Relaxed structures: Ru2IrCo

Biaxial strain was applied to Ru2IrCo in the (0001) plane. Positive strain is tensile. Indices refer to the conventional cell of the ordered crystal (P3m1). The atoms and the rest of the lattice relaxed, so that the only stress is the imposed one.

Ru2IrCo (P3m1), -1% biaxial strain in the (0001) plane, spin-polarized, relaxed in PBE:
{"group": "P3m1", "cell": {"a": 2.677, "c": 25.498}, "sites": [["Co", "1a", 0, 0, 0.7128], ["Co", "1a", 0, 0, 0.8774], ["Co", "1b", "1/3", "2/3", 0.9525], ["Ir", "1b", "1/3", "2/3", 0.2892], ["Ir", "1b", "1/3", "2/3", 0.4623], ["Ir", "1b", "1/3", "2/3", 0.7947], ["Ru", "1a", 0, 0, 0.0339], ["Ru", "1a", 0, 0, 0.2017], ["Ru", "1a", 0, 0, 0.3756], ["Ru", "1a", 0, 0, 0.5495], ["Ru", "1b", "1/3", "2/3", 0.1176], ["Ru", "1b", "1/3", "2/3", 0.6327]]}

Ru2IrCo (P3m1), +1% biaxial strain in the (0001) plane, spin-polarized, relaxed in PBE:
{"group": "P3m1", "cell": {"a": 2.732, "c": 25.192}, "sites": [["Co", "1a", 0, 0, 0.7131], ["Co", "1a", 0, 0, 0.8772], ["Co", "1b", "1/3", "2/3", 0.9523], ["Ir", "1b", "1/3", "2/3", 0.2892], ["Ir", "1b", "1/3", "2/3", 0.4624], ["Ir", "1b", "1/3", "2/3", 0.7947], ["Ru", "1a", 0, 0, 0.0335], ["Ru", "1a", 0, 0, 0.2017], ["Ru", "1a", 0, 0, 0.3757], ["Ru", "1a", 0, 0, 0.5497], ["Ru", "1b", "1/3", "2/3", 0.1174], ["Ru", "1b", "1/3", "2/3", 0.6329]]}

Ru2IrCo (P3m1), +2% biaxial strain in the (0001) plane, spin-polarized, relaxed in PBE:
{"group": "P3m1", "cell": {"a": 2.759, "c": 25.037}, "sites": [["Co", "1a", 0, 0, 0.7133], ["Co", "1a", 0, 0, 0.8772], ["Co", "1b", "1/3", "2/3", 0.9521], ["Ir", "1b", "1/3", "2/3", 0.2892], ["Ir", "1b", "1/3", "2/3", 0.4625], ["Ir", "1b", "1/3", "2/3", 0.7948], ["Ru", "1a", 0, 0, 0.0333], ["Ru", "1a", 0, 0, 0.2016], ["Ru", "1a", 0, 0, 0.3758], ["Ru", "1a", 0, 0, 0.5498], ["Ru", "1b", "1/3", "2/3", 0.1173], ["Ru", "1b", "1/3", "2/3", 0.6331]]}

Ru2IrCo (P3m1), +2% biaxial strain in the (0001) plane, other dimensions held, spin-polarized, relaxed in PBE:
{"group": "P3m1", "cell": {"a": 2.759, "c": 25.345}, "sites": [["Co", "1a", 0, 0, 0.7127], ["Co", "1a", 0, 0, 0.8772], ["Co", "1b", "1/3", "2/3", 0.9528], ["Ir", "1b", "1/3", "2/3", 0.2894], ["Ir", "1b", "1/3", "2/3", 0.4621], ["Ir", "1b", "1/3", "2/3", 0.7945], ["Ru", "1a", 0, 0, 0.0343], ["Ru", "1a", 0, 0, 0.202], ["Ru", "1a", 0, 0, 0.3757], ["Ru", "1a", 0, 0, 0.5492], ["Ru", "1b", "1/3", "2/3", 0.118], ["Ru", "1b", "1/3", "2/3", 0.6321]]}
